Relaxed structures: Zr2VMo

In Zr2VMo, every Mo atom was replaced by Cr or W. Each began in the structure of Zr2VMo, and the atoms and the lattice relaxed within its symmetry.

Zr2VMo (R-3m), spin-polarized, relaxed in r2SCAN:
{"group": "R-3m", "cell": {"a": 4.718, "c": 11.735}, "sites": [["Mo", "3b", 0, 0, 0.5], ["V", "3a", 0, 0, 0], ["Zr", "6c", 0, 0, 0.2498]]}

Zr2VMo (R-3m), spin-polarized, relaxed in HSE06:
{"group": "R-3m", "cell": {"a": 4.726, "c": 11.642}, "sites": [["Mo", "3b", 0, 0, 0.5], ["V", "3a", 0, 0, 0], ["Zr", "6c", 0, 0, 0.2498]]}

Zr2VCr (R-3m), spin-polarized, relaxed in r2SCAN (doubtful):
{"group": "R-3m", "cell": {"a": 4.735, "c": 23.442}, "sites": [["Cr", "6c", 0, 0, 0.2487], ["V", "3a", 0, 0, 0], ["V", "3b", 0, 0, 0.5], ["Zr", "6c", 0, 0, 0.1235], ["Zr", "6c", 0, 0, 0.3715]]}

Zr2VCr (R-3m), spin-polarized, relaxed in HSE06 (doubtful):
{"group": "R-3m", "cell": {"a": 4.77, "c": 23.626}, "sites": [["Cr", "6c", 0, 0, 0.2489], ["V", "3a", 0, 0, 0], ["V", "3b", 0, 0, 0.5], ["Zr", "6c", 0, 0, 0.1233], ["Zr", "6c", 0, 0, 0.3713]]}

Zr2VCr (R-3m), spin-polarized, relaxed in HISS (doubtful):
{"group": "R-3m", "cell": {"a": 4.814, "c": 23.685}, "sites": [["Cr", "6c", 0, 0, 0.2494], ["V", "3a", 0, 0, 0], ["V", "3b", 0, 0, 0.5], ["Zr", "6c", 0, 0, 0.1225], ["Zr", "6c", 0, 0, 0.3725]]}

Zr2VW (R-3m), spin-polarized, relaxed in r2SCAN:
{"group": "R-3m", "cell": {"a": 4.723, "c": 11.739}, "sites": [["V", "3a", 0, 0, 0], ["W", "3b", 0, 0, 0.5], ["Zr", "6c", 0, 0, 0.25]]}

Zr2VW (R-3m), spin-polarized, relaxed in HISS (doubtful):
{"group": "R-3m", "cell": {"a": 4.781, "c": 23.469}, "sites": [["V", "3a", 0, 0, 0], ["V", "3b", 0, 0, 0.5], ["W", "6c", 0, 0, 0.2492], ["Zr", "6c", 0, 0, 0.1257], ["Zr", "6c", 0, 0, 0.3739]]}

Zr2VCr (R-3m), held on the lattice of Zr2VMo, spin-polarized, relaxed in PBEsol:
{"group": "R-3m", "cell": {"a": 4.653, "c": 23.089}, "sites": [["Cr", "6c", 0, 0, 0.2484], ["V", "3a", 0, 0, 0], ["V", "3b", 0, 0, 0.5], ["Zr", "6c", 0, 0, 0.124], ["Zr", "6c", 0, 0, 0.3733]]}

Zr2VCr (R-3m), held on the lattice of Zr2VMo, spin-polarized, relaxed in r2SCAN:
{"group": "R-3m", "cell": {"a": 4.719, "c": 23.47}, "sites": [["Cr", "6c", 0, 0, 0.2487], ["V", "3a", 0, 0, 0], ["V", "3b", 0, 0, 0.5], ["Zr", "6c", 0, 0, 0.1235], ["Zr", "6c", 0, 0, 0.3716]]}

Zr2VCr (R-3m), held on the lattice of Zr2VMo, spin-polarized, relaxed in HSE06:
{"group": "R-3m", "cell": {"a": 4.725, "c": 23.303}, "sites": [["Cr", "6c", 0, 0, 0.2489], ["V", "3a", 0, 0, 0], ["V", "3b", 0, 0, 0.5], ["Zr", "6c", 0, 0, 0.1234], ["Zr", "6c", 0, 0, 0.3713]]}

Zr2VCr (R-3m), held on the lattice of Zr2VMo, spin-polarized, relaxed in HISS:
{"group": "R-3m", "cell": {"a": 4.761, "c": 23.561}, "sites": [["Cr", "6c", 0, 0, 0.2494], ["V", "3a", 0, 0, 0], ["V", "3b", 0, 0, 0.5], ["Zr", "6c", 0, 0, 0.1228], ["Zr", "6c", 0, 0, 0.3723]]}
